Tetragonal SrMg4Ge3 from first principles

The starting structure is a calculated one, made by putting other elements into a structure from the Materials Project or the Crystallography Open Database and relaxing it with the learned potential PET-OMat.

The geometry is from r2SCAN (VASP, 520 eV cutoff) under symmetry constraints. Values from PBEsol (Quantum ESPRESSO), the machine-learned potential SevenNet-0 and revTPSS (VASP) follow a separate relaxation.

Computing times, on virtual CPUs of a shared Intel Xeon server
Method | k-points | One run
r2SCAN (VASP) | 9×9×5 | not given
r2SCAN (GPAW) | 9×9×5 | 2.5 min on 6 CPUs
PBEsol (Quantum ESPRESSO) | 9×9×5 | not given
revTPSS (VASP) | 9×9×5 | not given
MS-PBEl (VASP) | 9×9×5 | not given
HSE06 (VASP) | 8×8×4 | not given
SevenNet-0 | n/a | under 1 s on 1 CPU
One run is the wall time to compute the 8-atom cell from scratch, at fixed geometry with those k-points, plus any analysis of its bands, orbitals and charges, which differs between methods. HSE06 (VASP) takes its exact exchange from every second k-point along each axis.

The density of states is a broadened average over interpolated bands, and can be 20% or more from the value at the Fermi level itself.

Property | Method and value
Formation energy (eV/atom) | r2SCAN gives −0.464, PBEsol gives −0.405, SevenNet-0 gives −0.398
Volume per atom (Å³) | r2SCAN gives 22.51, PBEsol gives 22.32, SevenNet-0 gives 23.05, revTPSS gives 22.11
Bulk modulus (GPa) | SevenNet-0 gives 47
Density of states at E_F (states/eV per atom) | r2SCAN gives 0.11, PBEsol gives 0.20, revTPSS gives 0.20

It has no band gap in r2SCAN. It has none in HSE06 either.

At 0 K, SevenNet-0 finds no imaginary vibration in a supercell of 64 atoms.

data_SrMg4Ge3
_symmetry_space_group_name_H-M 'P4/mmm'
_symmetry_Int_Tables_number 123
_cell_length_a 4.533
_cell_length_b 4.533
_cell_length_c 8.765
_cell_angle_alpha 90
_cell_angle_beta 90
_cell_angle_gamma 90
loop_
_atom_site_label
_atom_site_fract_x
_atom_site_fract_y
_atom_site_fract_z
Mg1 0 0.5 0.3185
Ge1 0 0 0.5
Ge2 0.5 0.5 0.1457
Sr1 0 0 0